Relaxed structures: Ga5Al3PSb7

In Ga5Al3PSb7, every Ga atom was replaced by B or In. Each began in the structure of Ga5Al3PSb7, and the atoms and the lattice relaxed within its symmetry.

B5Al3PSb7 (Pmm2), relaxed in PBEsol (VASP):
{"group": "Pmm2", "cell": {"a": 3.831, "b": 7.797, "c": 11.174}, "sites": [["Al", "1c", 0.5, 0, 0.772], ["Al", "1d", 0.5, 0.5, 0.2386], ["Al", "1d", 0.5, 0.5, 0.7491], ["B", "1c", 0.5, 0, 0.2498], ["B", "2g", 0, 0.2121, 0.9996], ["B", "2g", 0, 0.2393, 0.4916], ["P", "1a", 0, 0, 0.8971], ["Sb", "1a", 0, 0, 0.3662], ["Sb", "1b", 0, 0.5, 0.3924], ["Sb", "1b", 0, 0.5, 0.9073], ["Sb", "2h", 0.5, 0.219, 0.1157], ["Sb", "2h", 0.5, 0.2382, 0.6068]]}

In5Al3PSb7 (Pmm2), relaxed in PBEsol (VASP):
{"group": "Pmm2", "cell": {"a": 4.449, "b": 8.94, "c": 12.566}, "sites": [["Al", "1c", 0.5, 0, 0.7688], ["Al", "1d", 0.5, 0.5, 0.2438], ["Al", "1d", 0.5, 0.5, 0.7504], ["In", "1c", 0.5, 0, 0.2488], ["In", "2g", 0, 0.2346, 0.9859], ["In", "2g", 0, 0.2525, 0.5072], ["P", "1a", 0, 0, 0.8642], ["Sb", "1a", 0, 0, 0.3797], ["Sb", "1b", 0, 0.5, 0.3668], ["Sb", "1b", 0, 0.5, 0.8654], ["Sb", "2h", 0.5, 0.245, 0.6423], ["Sb", "2h", 0.5, 0.2541, 0.1206]]}

In5Al3PSb7 (Pmm2), held on the lattice of Ga5Al3PSb7, relaxed in r2SCAN (VASP):
{"group": "Pmm2", "cell": {"a": 4.291, "b": 8.598, "c": 12.097}, "sites": [["Al", "1c", 0.5, 0, 0.769], ["Al", "1d", 0.5, 0.5, 0.2426], ["Al", "1d", 0.5, 0.5, 0.7515], ["In", "1c", 0.5, 0, 0.2503], ["In", "2g", 0, 0.2322, 0.9852], ["In", "2g", 0, 0.2562, 0.5079], ["P", "1a", 0, 0, 0.8602], ["Sb", "1a", 0, 0, 0.382], ["Sb", "1b", 0, 0.5, 0.364], ["Sb", "1b", 0, 0.5, 0.8663], ["Sb", "2h", 0.5, 0.2446, 0.6435], ["Sb", "2h", 0.5, 0.2542, 0.1205]]}

In5Al3PSb7 (Pmm2), held on the lattice of Ga5Al3PSb7, relaxed in PBEsol (VASP):
{"group": "Pmm2", "cell": {"a": 4.282, "b": 8.575, "c": 12.047}, "sites": [["Al", "1c", 0.5, 0, 0.7697], ["Al", "1d", 0.5, 0.5, 0.2424], ["Al", "1d", 0.5, 0.5, 0.7514], ["In", "1c", 0.5, 0, 0.2504], ["In", "2g", 0, 0.2315, 0.985], ["In", "2g", 0, 0.2563, 0.508], ["P", "1a", 0, 0, 0.8598], ["Sb", "1a", 0, 0, 0.3822], ["Sb", "1b", 0, 0.5, 0.3642], ["Sb", "1b", 0, 0.5, 0.8669], ["Sb", "2h", 0.5, 0.2441, 0.6434], ["Sb", "2h", 0.5, 0.2536, 0.1201]]}
